Crystal record: Mg4Cu3AgSb4 (P-43m)

Mg4Cu3AgSb4 was modelled from MgAgSb (F-43m) by replacing 75% of the Ag by Cu in an ordered pattern.

We optimised the atoms and lattice with plane-wave r2SCAN in VASP, keeping the symmetry. For comparison we relaxed it with the machine-learned potential PET-OMAD-S.

Computing times, on virtual CPUs of a shared Intel Xeon server
Method | k-points | One run
r2SCAN (VASP) | 5×5×5 | 3.8 min on 2 CPUs
HSE06 (VASP) | 6×6×6 | 13 min on 16 CPUs
PET-OMAD-S | n/a | under 1 s on 1 CPU
One run is the wall time to compute the 12-atom cell from scratch, at fixed geometry with those k-points, plus any analysis of its bands, orbitals and charges, which differs between methods. HSE06 (VASP) takes its exact exchange from every second k-point along each axis.

The thermal expansion is from quasi-harmonic theory to first order, for the perfect crystal. Against 74 measured crystals, r2SCAN's mean coefficient was typically 10% off, and one time in ten 30% or more. PBEsol's was no worse, at 9% and 21%. The phonons were computed in supercells, with k-meshes of their own and a smearing of 0.3 eV. The learned potential's expansion is only a rough guide: typically 10% off PBEsol's, and at times a third or more. A metal's electrons add a small part, which the learned potential leaves out. The heat capacity is that of harmonic phonons and any free electrons at the static lattice, with the work of expansion. Against 65 measured crystals, the heat capacity in r2SCAN or PBEsol was typically 1.5% off, and one time in ten 5% or more.

The crystal is cubic (P-43m). Its primitive cell in extended XYZ format, in Å:
12
Lattice="0 0 6.2691 6.2691 0 0 0 6.2691 0" pbc="T T T"
Mg 6.246 0.023 6.246
Mg 3.157 3.112 6.246
Mg 6.246 3.112 3.157
Mg 3.157 0.023 3.157
Cu 4.702 4.702 4.702
Cu 1.567 1.567 4.702
Cu 4.702 1.567 1.567
Ag 1.567 4.702 1.567
Sb 3.18 3.089 3.18
Sb 6.223 0.046 3.18
Sb 3.18 0.046 6.223
Sb 6.223 3.089 6.223

Formation energy (eV/atom): r2SCAN gives −0.315, PET-OMAD-S gives −0.276
Volume per atom (Å³): r2SCAN gives 20.53, PET-OMAD-S gives 20.26
Mean linear thermal expansion coefficient at 300 K (10⁻⁶/K): r2SCAN gives 16.1, PET-OMAD-S gives 18.0
Heat capacity at constant pressure at 300 K (J/(K·mol of atoms)): r2SCAN gives 24.5, PET-OMAD-S gives 24.5

It has no band gap in r2SCAN, and the states at the Fermi level are mainly Sb p and Cu d. It has none in HSE06 either.

At 0 K, r2SCAN finds no imaginary vibration at the zone centre. Its r2SCAN energy of mixing from MgAgSb and MgCuSb in the F-43m structure is +6 meV/atom.